CaGa2Sb2O7 (R32)

This crystal was modelled from CaGa2As2O7 (R32) by replacing As by Sb.

How was it computed?
Structure relaxed by HSE06 in our DFT code. Also run on that structure: G0W0@r2SCAN (VASP). Relaxed separately: r2SCAN (our DFT code).

Computing times, on virtual CPUs of a shared AMD EPYC server
Method | k-points | One run
HSE06 (our DFT code) | 6×6×6 | 95 s on 6 CPUs
r2SCAN (our DFT code) | 6×6×6 | 98 s on 1 CPU
r2SCAN+rVV10 (our DFT code) | 6×6×6 | 49 s on 1 CPU
OFR2 (VASP) | 6×6×6 | not given
RS-DDH (our DFT code) | 3×3×3 | 80 s on 1 CPU
G0W0@r2SCAN (VASP) | 3×3×3 | not given
evGW0@r2SCAN (VASP) | 3×3×3 | not given
One run is the wall time to compute the 12-atom cell from scratch, at fixed geometry with those k-points, plus any analysis of its bands, orbitals and charges, which differs between methods. One run of RS-DDH (our DFT code) leaves out the run for its permittivity.

The G0W0@r2SCAN gap is rough, as its basis and k-mesh aren't fully converged. Spin-orbit coupling is left out of the properties listed below, though the crystal holds Sb.

Where are the atoms?
The crystal is trigonal (R32). Its primitive cell in POSCAR format:
CaGa2Sb2O7
1.0
-5.3477 0 0
2.6739 -4.6313 0
2.6739 1.5438 7.7747
O Ca Ga Sb
7 1 2 2
Direct
0 0.5 0.5
0.5142 0.9465 0.8077
0.8612 0.5677 0.8077
0.24 0.2935 0.8077
0.1388 0.7065 0.1923
0.76 0.0535 0.1923
0.4858 0.4323 0.1923
0 0 0
0.8455 0.4227 0.2682
0.1545 0.5773 0.7318
0.4493 0.2246 0.6739
0.5507 0.7754 0.3261

What is known of its stability?
At 0 K, HSE06 finds no imaginary vibration at the zone centre, though PBEsol in our DFT code finds it unstable, with imaginary vibration at the zone centre (down to 48i cm⁻¹).

What does the calculation predict?
Property | HSE06 | G0W0@r2SCAN | r2SCAN
Band gap (eV) | 4.32 | 5.14 | 3.56
Formation energy (eV/atom) | −1.867 | n/a | −1.993
Volume per atom (Å³) | 16.05 | n/a | 15.85
Harmonic-mean electron mass (m_e) | n/a | n/a | 0.898
Highest TO phonon at Γ (cm⁻¹) | 882 | n/a | 874

In HSE06 the gap is indirect. The self-consistent evGW0@r2SCAN in the program VASP gives a band gap of 5.30 eV.